Crystal record: LaCoGa2Bi (P4/mmm)

This crystal was derived from LaCoIn2Bi (P4/mmm) by replacing In by Ga.

Our DFT code relaxed the cell in r2SCAN, with our DFT code's soft PAW datasets, plane waves to 500 eV, Gaussian smearing of 0.1 eV. A copy was also relaxed with the hybrid HSE06 (our DFT code), PBEsol (our DFT code) and the machine-learned potential PET-OMat-S.

Computing times, on virtual CPUs of a shared AMD EPYC server
Method | k-points | One run
r2SCAN (our DFT code) | 8×8×8 | 41 s on 1 CPU
r2SCAN (GPAW) | 8×8×8 | not given
PBEsol (our DFT code) | 8×8×8 | 29 s on 1 CPU
MVS (VASP) | 8×8×8 | not given
r2SCAN (our DFT code, second run) | 8×8×8 | 28 s on 1 CPU
HSEsol (our DFT code) | 8×8×8 | 65 s on 6 CPUs
HSE06 (our DFT code) | 8×8×8 | 45 s on 6 CPUs
PET-OMat-S | n/a | under 1 s on 1 CPU
PBEsol+DMFT (w2dynamics) | 8×8×8 | not given
One run is the wall time to compute the 5-atom cell from scratch, at fixed geometry with those k-points, plus any analysis of its bands, orbitals and charges, which differs between methods. DMFT's k-points and times are for primitive cells, which can have fewer atoms, and one run covers its bands and all the iterations of its loop.

The properties listed below are for a state with no moment on Co. HSE06 tends to make a metal's bands too wide and its moments too large, so a GGA is often nearer to measurement. The density of states is a broadened average over interpolated bands, and can be 20% or more from the value at the Fermi level itself.

The crystal is tetragonal, P4/mmm (No. 123), with a = 4.713 Å, c = 5.098 Å. Its sites are Co 1b (0, 0, 1/2); Ga 2e (0, 1/2, 1/2); La 1a (0, 0, 0); Bi 1c (1/2, 1/2, 0).

Formation energy (eV/atom): r2SCAN gives −0.388, HSE06 gives −0.358, PBEsol gives −0.433, PET-OMat-S gives −0.417
Volume per atom (Å³): r2SCAN gives 22.65, HSE06 gives 22.55, PBEsol gives 21.91, PET-OMat-S gives 23.22
Bulk modulus (GPa): r2SCAN gives 72, HSE06 gives 73, PBEsol gives 76, PET-OMat-S gives 63
Density of states within 0.4 eV of E_F (states/eV per atom): r2SCAN gives 0.66, HSE06 gives 0.47, PBEsol gives 0.68
Shear modulus (GPa): r2SCAN gives 30, HSE06 gives 28, PBEsol gives 31, PET-OMat-S gives 28
Debye temperature from elasticity (K): r2SCAN gives 229, HSE06 gives 222, PBEsol gives 232, PET-OMat-S gives 222

It has no band gap in r2SCAN, and the states at the Fermi level are mainly Bi p and Co d. It has none in HSEsol or HSE06 either. Local-orbital vdW-DF in the program SIESTA disagrees on the volume per atom, giving 25.03 Å³. Dynamical mean-field theory (PBEsol+DMFT in w2dynamics; U = 7.3 eV and J = 0.88 eV on Co d; no 4f states) describes the paramagnet at 600 K. Such results depend on U and J. The paramagnet is a Fermi liquid. It has a mass enhancement of 1.1 and no large unscreened d moment.

At 0 K, PBEsol finds no imaginary vibration at the zone centre.